Computed properties of MgAgAs (P4/nmm)

MgAgAs was derived from MgCuP (P4/nmm) by replacing Cu by Ag, then replacing P by As.

The geometry is from r2SCAN (our DFT code, 500 eV cutoff) under symmetry constraints. Values from PBEsol (our DFT code), the machine-learned potential PET-OMAD-S and r2SCAN+D3(BJ) (our DFT code) follow a separate relaxation.

Computing times, on virtual CPUs of a shared AMD EPYC server
Method | k-points | One run
r2SCAN (our DFT code) | 10×10×6 | 40 s on 1 CPU
r2SCAN (VASP) | 10×10×6 | not given
PBEsol (our DFT code) | 10×10×6 | 29 s on 1 CPU
r2SCAN+D3(BJ) (our DFT code) | 10×10×6 | 28 s on 1 CPU
mTASK (VASP) | 10×10×6 | not given
HSE06 (our DFT code) | 10×10×6 | 46 s on 8 CPUs
PET-OMAD-S | n/a | under 1 s on 1 CPU
One run is the wall time to compute the 6-atom cell from scratch, at fixed geometry with those k-points, plus any analysis of its bands, orbitals and charges, which differs between methods.

The density of states is a broadened average over interpolated bands, and can be 20% or more from the value at the Fermi level itself.

The crystal is tetragonal (P4/nmm). Its primitive cell in POSCAR format:
MgAgAs
1.0
4.0542 0 0
0 4.0542 0
0 0 6.9231
Mg As Ag
2 2 2
Direct
0.5 0 0.335
0 0.5 0.665
0.5 0 0.7204
0 0.5 0.2796
0 0 0
0.5 0.5 0

Property | r2SCAN | PBEsol | PET-OMAD-S | r2SCAN+D3(BJ)
Formation energy (eV/atom) | −0.355 | −0.305 | −0.308 | −0.364
Volume per atom (Å³) | 18.97 | 18.63 | 18.61 | 18.52
Bulk modulus (GPa) | n/a | 77 | 73 | n/a
Density of states within 0.4 eV of E_F (states/eV per atom) | 0.06 | 0.11 | n/a | 0.05
Shear modulus (GPa) | n/a | 28 | 27 | n/a
Debye temperature from elasticity (K) | n/a | 267 | 266 | n/a

It has no band gap in r2SCAN. It has none in HSE06 either.

At 0 K, PBEsol finds no imaginary vibration at the zone centre.